Relaxed structures: Mn4Fe2GeSi

Biaxial strain was applied to Mn4Fe2GeSi in the (001) plane. Positive strain is tensile. The atoms and the rest of the lattice relaxed, so that the only stress is the imposed one.

Mn4Fe2GeSi (P-4m2), -1.2% biaxial strain in the (001) plane, spin-polarized, relaxed in PBEsol (VASP) (doubtful):
{"group": "P-4m2", "cell": {"a": 3.898, "c": 5.664}, "sites": [["Fe", "2g", 0, 0.5, 0.745], ["Ge", "1b", 0.5, 0.5, 0], ["Mn", "1a", 0, 0, 0], ["Mn", "1c", 0.5, 0.5, 0.5], ["Mn", "2g", 0, 0.5, 0.2548], ["Si", "1d", 0, 0, 0.5]]}

Mn4Fe2GeSi (P-4m2), -2.4% biaxial strain in the (001) plane, spin-polarized, relaxed in PBEsol (VASP) (doubtful):
{"group": "P-4m2", "cell": {"a": 3.851, "c": 5.748}, "sites": [["Fe", "2g", 0, 0.5, 0.7445], ["Ge", "1b", 0.5, 0.5, 0], ["Mn", "1a", 0, 0, 0], ["Mn", "1c", 0.5, 0.5, 0.5], ["Mn", "2g", 0, 0.5, 0.2553], ["Si", "1d", 0, 0, 0.5]]}

Mn4Fe2GeSi (P-4m2), -3.6% biaxial strain in the (001) plane, spin-polarized, relaxed in PBEsol (VASP) (doubtful):
{"group": "P-4m2", "cell": {"a": 3.804, "c": 5.848}, "sites": [["Fe", "2g", 0, 0.5, 0.744], ["Ge", "1b", 0.5, 0.5, 0], ["Mn", "1a", 0, 0, 0], ["Mn", "1c", 0.5, 0.5, 0.5], ["Mn", "2g", 0, 0.5, 0.2558], ["Si", "1d", 0, 0, 0.5]]}

Mn4Fe2GeSi (P-4m2), -3.6% biaxial strain in the (001) plane, other dimensions held, spin-polarized, relaxed in PBEsol (VASP):
{"group": "P-4m2", "cell": {"a": 3.804, "c": 5.592}, "sites": [["Fe", "2g", 0, 0.5, 0.745], ["Ge", "1b", 0.5, 0.5, 0], ["Mn", "1a", 0, 0, 0], ["Mn", "1c", 0.5, 0.5, 0.5], ["Mn", "2g", 0, 0.5, 0.2548], ["Si", "1d", 0, 0, 0.5]]}
